Relaxed structures: In2Ga2AlP5

Biaxial strain was applied to In2Ga2AlP5 in the (0001) plane. Positive strain is tensile. Indices refer to the conventional cell of the ordered crystal (R3m). The atoms and the rest of the lattice relaxed, so that the only stress is the imposed one.

In2Ga2AlP5 (R3m), -1.2% biaxial strain in the (0001) plane, relaxed in r2SCAN (VASP):
{"group": "R3m", "cell": {"a": 3.934, "c": 49.299}, "sites": [["Al", "3a", 0, 0, 0.0002], ["Ga", "3a", 0, 0, 0.397], ["Ga", "3a", 0, 0, 0.6035], ["In", "3a", 0, 0, 0.203], ["In", "3a", 0, 0, 0.798], ["P", "3a", 0, 0, 0.0482], ["P", "3a", 0, 0, 0.2547], ["P", "3a", 0, 0, 0.4446], ["P", "3a", 0, 0, 0.6516], ["P", "3a", 0, 0, 0.8494]]}

In2Ga2AlP5 (R3m), -1.2% biaxial strain in the (0001) plane, relaxed in PBEsol (VASP):
{"group": "R3m", "cell": {"a": 3.924, "c": 49.161}, "sites": [["Al", "3a", 0, 0, 0.9998], ["Ga", "3a", 0, 0, 0.3966], ["Ga", "3a", 0, 0, 0.603], ["In", "3a", 0, 0, 0.2019], ["In", "3a", 0, 0, 0.797], ["P", "3a", 0, 0, 0.1506], ["P", "3a", 0, 0, 0.3486], ["P", "3a", 0, 0, 0.5553], ["P", "3a", 0, 0, 0.7454], ["P", "3a", 0, 0, 0.9517]]}

In2Ga2AlP5 (R3m), -2.4% biaxial strain in the (0001) plane, relaxed in r2SCAN (VASP):
{"group": "R3m", "cell": {"a": 3.886, "c": 49.607}, "sites": [["Al", "3a", 0, 0, 0.9997], ["Ga", "3a", 0, 0, 0.3963], ["Ga", "3a", 0, 0, 0.6029], ["In", "3a", 0, 0, 0.2017], ["In", "3a", 0, 0, 0.7967], ["P", "3a", 0, 0, 0.1508], ["P", "3a", 0, 0, 0.3486], ["P", "3a", 0, 0, 0.5557], ["P", "3a", 0, 0, 0.7454], ["P", "3a", 0, 0, 0.952]]}

In2Ga2AlP5 (R3m), -2.4% biaxial strain in the (0001) plane, relaxed in PBEsol (VASP):
{"group": "R3m", "cell": {"a": 3.876, "c": 49.489}, "sites": [["Al", "3a", 0, 0, 0.0003], ["Ga", "3a", 0, 0, 0.3971], ["Ga", "3a", 0, 0, 0.6035], ["In", "3a", 0, 0, 0.2033], ["In", "3a", 0, 0, 0.7984], ["P", "3a", 0, 0, 0.0481], ["P", "3a", 0, 0, 0.2545], ["P", "3a", 0, 0, 0.4444], ["P", "3a", 0, 0, 0.6512], ["P", "3a", 0, 0, 0.8492]]}

In2Ga2AlP5 (R3m), -3.6% biaxial strain in the (0001) plane, relaxed in r2SCAN (VASP):
{"group": "R3m", "cell": {"a": 3.838, "c": 49.923}, "sites": [["Al", "3a", 0, 0, 0.9995], ["Ga", "3a", 0, 0, 0.3962], ["Ga", "3a", 0, 0, 0.6028], ["In", "3a", 0, 0, 0.2015], ["In", "3a", 0, 0, 0.7964], ["P", "3a", 0, 0, 0.151], ["P", "3a", 0, 0, 0.3489], ["P", "3a", 0, 0, 0.556], ["P", "3a", 0, 0, 0.7455], ["P", "3a", 0, 0, 0.9522]]}

In2Ga2AlP5 (R3m), -3.6% biaxial strain in the (0001) plane, relaxed in PBEsol (VASP):
{"group": "R3m", "cell": {"a": 3.829, "c": 49.828}, "sites": [["Al", "3a", 0, 0, 0.9995], ["Ga", "3a", 0, 0, 0.3963], ["Ga", "3a", 0, 0, 0.6027], ["In", "3a", 0, 0, 0.2014], ["In", "3a", 0, 0, 0.7964], ["P", "3a", 0, 0, 0.1511], ["P", "3a", 0, 0, 0.349], ["P", "3a", 0, 0, 0.5559], ["P", "3a", 0, 0, 0.7456], ["P", "3a", 0, 0, 0.9521]]}

In2Ga2AlP5 (R3m), -3.6% biaxial strain in the (0001) plane, other dimensions held, relaxed in r2SCAN (VASP):
{"group": "R3m", "cell": {"a": 3.838, "c": 48.994}, "sites": [["Al", "3a", 0, 0, 0.9997], ["Ga", "3a", 0, 0, 0.3963], ["Ga", "3a", 0, 0, 0.6031], ["In", "3a", 0, 0, 0.2016], ["In", "3a", 0, 0, 0.7965], ["P", "3a", 0, 0, 0.1509], ["P", "3a", 0, 0, 0.3486], ["P", "3a", 0, 0, 0.5559], ["P", "3a", 0, 0, 0.7453], ["P", "3a", 0, 0, 0.9521]]}

In2Ga2AlP5 (R3m), -3.6% biaxial strain in the (0001) plane, other dimensions held, relaxed in PBEsol (VASP):
{"group": "R3m", "cell": {"a": 3.829, "c": 48.842}, "sites": [["Al", "3a", 0, 0, 0.9997], ["Ga", "3a", 0, 0, 0.3964], ["Ga", "3a", 0, 0, 0.603], ["In", "3a", 0, 0, 0.2016], ["In", "3a", 0, 0, 0.7965], ["P", "3a", 0, 0, 0.1509], ["P", "3a", 0, 0, 0.3488], ["P", "3a", 0, 0, 0.5558], ["P", "3a", 0, 0, 0.7454], ["P", "3a", 0, 0, 0.9519]]}
